Cu2RuPtZn (C2)

Cu2RuPtZn was derived from Pd3AuZn (C2/c) by replacing Pd by Cu, then replacing Au by Pt, then replacing 33.3% of the Cu by Ru in an ordered pattern.

The geometry is from r2SCAN (500 eV cutoff) under symmetry constraints. Values from the hybrid HSE06, PBEsol and the machine-learned potential PET-OMAD-S follow a separate relaxation.

Computing times, on virtual CPUs of a shared Intel Xeon server
Method | k-points | One run
r2SCAN | 8×8×7 | 3.3 min on 2 CPUs
PBEsol | 8×8×7 | 3.4 min on 1 CPU
r2SCAN+SOC | 8×8×7 | 4.9 min on 4 CPUs
HSE06 | 8×8×7 | 3.4 min on 12 CPUs
PET-OMAD-S | n/a | under 1 s on 1 CPU
One run is the wall time to compute the 10-atom cell from scratch, at fixed geometry with those k-points, plus any analysis of its bands, orbitals and charges, which differs between methods.

HSE06 tends to make a metal's bands too wide and its moments too large, so a GGA is often nearer to measurement. The density of states is a broadened average over interpolated bands, and can be 20% or more from the value at the Fermi level itself.

Property | r2SCAN | HSE06 | PBEsol | PET-OMAD-S
Formation energy (eV/atom) | 0.004 | 0.010 | 0.029 | 0.012
Volume per atom (Å³) | 13.17 | 13.33 | 12.99 | 12.96
Bulk modulus (GPa) | n/a | n/a | 206 | 191
Density of states within 0.4 eV of E_F (states/eV per atom) | 0.83 | 0.55 | 0.87 | n/a
Shear modulus (GPa) | n/a | n/a | 61 | 57
Debye temperature from elasticity (K) | n/a | n/a | 316 | 304

It has no band gap in r2SCAN. It has none in HSE06 either.

At 0 K, PBEsol finds no imaginary vibration at the zone centre. Its r2SCAN energy of mixing from Cu3PtZn and Ru3PtZn in the C2/c structure is +135 meV/atom.

The crystal is monoclinic (C2). Its primitive cell in POSCAR format:
Cu2RuPtZn
1.0
2.2911 -6.6207 -0.0389
2.2911 6.6207 -0.0389
-1.3433 0 4.3656
Zn Cu Ru Pt
2 4 2 2
Direct
0.3541 0.6459 0.25
0.6448 0.3552 0.75
0.9535 0.0465 0.25
0.0481 0.9519 0.75
0.2478 0.7522 0.75
0.5515 0.4485 0.25
0.7528 0.2472 0.25
0.4492 0.5508 0.75
0.1488 0.8512 0.25
0.8494 0.1506 0.75